Relaxed structures: RbTlIn2I4

In RbTlIn2I4, one Tl atom in 4 was replaced by Cd or Hg. All runs used one cell of 32 atoms, in which the atoms and the lattice relaxed.

RbTlIn2I4 (P2/m), relaxed in r2SCAN:
{"group": "P2/m", "cell": {"a": 8.706, "b": 5.028, "c": 8.713, "beta": 109.45}, "sites": [["I", "2m", 0.256, 0, 0.7476], ["I", "2n", 0.2598, 0.5, 0.2579], ["In", "1e", 0.5, 0.5, 0], ["In", "1g", 0.5, 0, 0.5], ["Rb", "1a", 0, 0, 0], ["Tl", "1f", 0, 0.5, 0.5]]}

Cd substituting for Tl in RbTlIn2I4 (P2/m), 1 in 4, relaxed in r2SCAN:
{"group": "C2/m", "cell": {"a": 17.31, "b": 19.995, "c": 10.025, "beta": 125.29}, "sites": [["Cd", "2d", 0, 0.5, 0.5], ["I", "4i", 0.2385, 0.5, 0.7294], ["I", "4i", 0.2495, 0.5, 0.2588], ["I", "8j", 0.0039, 0.1264, 0.2481], ["I", "8j", 0.0043, 0.3809, 0.264], ["I", "8j", 0.2481, 0.2503, 0.2562], ["In", "2a", 0, 0, 0], ["In", "2b", 0, 0.5, 0], ["In", "4g", 0, 0.2551, 0], ["In", "8j", 0.2493, 0.3753, 0.501], ["Rb", "8j", 0.2496, 0.3754, 0.9987], ["Tl", "2c", 0, 0, 0.5], ["Tl", "4h", 0, 0.2512, 0.5]]}

Cd substituting for Tl in RbTlIn2I4 (P2/m), 1 in 4, relaxed in PBEsol:
{"group": "C2/m", "cell": {"a": 16.941, "b": 19.539, "c": 9.815, "beta": 125.34}, "sites": [["Cd", "2d", 0, 0.5, 0.5], ["I", "4i", 0.239, 0.5, 0.7285], ["I", "4i", 0.2492, 0.5, 0.2602], ["I", "8j", 0.0048, 0.1266, 0.2487], ["I", "8j", 0.0048, 0.3808, 0.2637], ["I", "8j", 0.2479, 0.2503, 0.2578], ["In", "2a", 0, 0, 0], ["In", "2b", 0, 0.5, 0], ["In", "4g", 0, 0.2563, 0], ["In", "8j", 0.2498, 0.3751, 0.501], ["Rb", "8j", 0.2499, 0.3754, 0.9992], ["Tl", "2c", 0, 0, 0.5], ["Tl", "4h", 0, 0.251, 0.5]]}

Hg substituting for Tl in RbTlIn2I4 (P2/m), 1 in 4, relaxed in r2SCAN:
{"group": "C2/m", "cell": {"a": 17.177, "b": 20.186, "c": 10.014, "beta": 124.58}, "sites": [["Hg", "2a", 0, 0, 0], ["I", "4i", 0.2229, 0.5, 0.7128], ["I", "4i", 0.2471, 0, 0.7381], ["I", "8j", 0.0013, 0.3851, 0.2632], ["I", "8j", 0.0073, 0.1356, 0.2697], ["I", "8j", 0.2487, 0.2514, 0.2562], ["In", "2c", 0, 0, 0.5], ["In", "2d", 0, 0.5, 0.5], ["In", "4h", 0, 0.2515, 0.5], ["In", "8j", 0.249, 0.1262, 0.5004], ["Rb", "8j", 0.245, 0.1237, 0.9987], ["Tl", "2b", 0, 0.5, 0], ["Tl", "4g", 0, 0.253, 0]]}

Hg substituting for Tl in RbTlIn2I4 (P2/m), 1 in 4, relaxed in PBEsol:
{"group": "C2/m", "cell": {"a": 16.795, "b": 19.567, "c": 9.826, "beta": 124.72}, "sites": [["Hg", "2a", 0, 0, 0], ["I", "4i", 0.2388, 0.5, 0.7264], ["I", "4i", 0.2487, 0, 0.7374], ["I", "8j", 0.0029, 0.3774, 0.2587], ["I", "8j", 0.007, 0.1296, 0.2651], ["I", "8j", 0.2481, 0.2495, 0.7394], ["In", "2c", 0, 0, 0.5], ["In", "2d", 0, 0.5, 0.5], ["In", "4h", 0, 0.2481, 0.5], ["In", "8j", 0.2493, 0.3745, 0.4994], ["Rb", "8j", 0.2467, 0.1238, 0.9987], ["Tl", "2b", 0, 0.5, 0], ["Tl", "4g", 0, 0.2511, 0]]}
